Ge2Sn2STe3 (Pmmm)

Ge2Sn2STe3 was modelled from Pb2Sn2STe3 (Pmmm; itself made from PbSnTe2 by substitution) by replacing Pb by Ge.

Method
The geometry is from r2SCAN (VASP, 500 eV cutoff) under symmetry constraints. Values from PBEsol (GPAW), the machine-learned potential PET-OMAD-S and AM05 (VASP) follow a separate relaxation.

Computing times, on virtual CPUs of a shared Intel Xeon server
Method | k-points | One run
r2SCAN (VASP) | 9×6×5 | not given
PBEsol (GPAW) | 9×6×5 | 3.9 min on 2 CPUs
AM05 (VASP) | 9×6×5 | not given
rSCAN (VASP) | 9×6×5 | not given
TASK (VASP) | 9×6×5 | not given
HSE06 (VASP) | 5×4×3 | not given
PET-OMAD-S | n/a | under 1 s on 1 CPU
One run is the wall time to compute the 8-atom cell from scratch, at fixed geometry with those k-points, plus any analysis of its bands, orbitals and charges, which differs between methods.

A machine-learned potential finds that this structure, once disturbed, distorts and gains at least 47 meV per atom. The formation energy's elemental references include the S8 molecule.

Structure
The crystal is orthorhombic (Pmmm). Its primitive cell in fractional coordinates:
a, b, c = 4.25, 6.117, 8.498 Å; α, β, γ = 90°, 90°, 90°
S 0 0.5 0.5
Sn 0.5 0.5 0.272
Sn 0.5 0.5 0.728
Te 0 0.5 0
Te 0.5 0 0.2517
Te 0.5 0 0.7483
Ge 0 0 0
Ge 0 0 0.5

Sn has 2 S at 2.88 and 4 Te at 3.06 to 3.14 Å.

Properties
Property | r2SCAN | PBEsol | PET-OMAD-S | AM05
Formation energy (eV/atom) | −0.115 | −0.187 | −0.194 | −0.161
Volume per atom (Å³) | 27.61 | 26.53 | 26.65 | 26.79
Bulk modulus (GPa) | n/a | n/a | 51 | n/a

It has no band gap in r2SCAN.

Stability
At 0 K, PET-OMAD-S finds it unstable, with imaginary vibration at the zone centre (down to 144i cm⁻¹).